Crystal record: W2Ta2S3Te4Se (P3m1)

W2Ta2S3Te4Se was built from W2Mo2S3Se5 (P3m1; itself made from WSe2 by substitution) by replacing Mo by Ta, then replacing 80% of the Se by Te in an ordered pattern.

rVV10: plane-wave DFT, gave the structure

Computing times, on virtual CPUs of a shared Intel Xeon (Granite Rapids) server
Method | k-points | One run
rVV10 | 11×11×1 | 2 min on 1 CPU
r2SCAN | 11×11×1 | 87 s on 1 CPU
One run is the wall time to compute the 12-atom cell from scratch, at fixed geometry with those k-points, plus any analysis of its bands, orbitals and charges, which differs between methods.

The density of states is a broadened average over interpolated bands, and can be 20% or more from the value at the Fermi level itself. The formation energy's elemental references include the S8 molecule. The geometry comes from the rVV10 functional, which tends to make lattice constants too large, by up to about 3%.

data_W2Ta2S3Te4Se
_symmetry_space_group_name_H-M 'P3m1'
_symmetry_Int_Tables_number 156
_cell_length_a 3.461
_cell_length_b 3.461
_cell_length_c 27.003
_cell_angle_alpha 90
_cell_angle_beta 90
_cell_angle_gamma 120
loop_
_atom_site_label
_atom_site_fract_x
_atom_site_fract_y
_atom_site_fract_z
S1 0 0 0.427
S2 0 0 0.3153
S3 0.3333 0.6667 0.0658
Te1 0.3333 0.6667 0.1942
Te2 0 0 0.9477
Te3 0.3333 0.6667 0.6949
Se1 0 0 0.8166
Te4 0.3333 0.6667 0.548
Ta1 0 0 0.1205
Ta2 0 0 0.6216
W1 0.3333 0.6667 0.3712
W2 0.3333 0.6667 0.8773

Its rVV10 energy of mixing from W2Ta2S3Se5 and W2Ta2S3Te5 in the P3m1 structure is +12 meV/atom.

Property | rVV10
Formation energy (eV/atom) | −0.425
Volume per atom (Å³) | 23.34
Density of states within 0.4 eV of E_F (states/eV per atom) | 0.50

It has no band gap in rVV10, and the states at the Fermi level are mainly Ta d and Te p.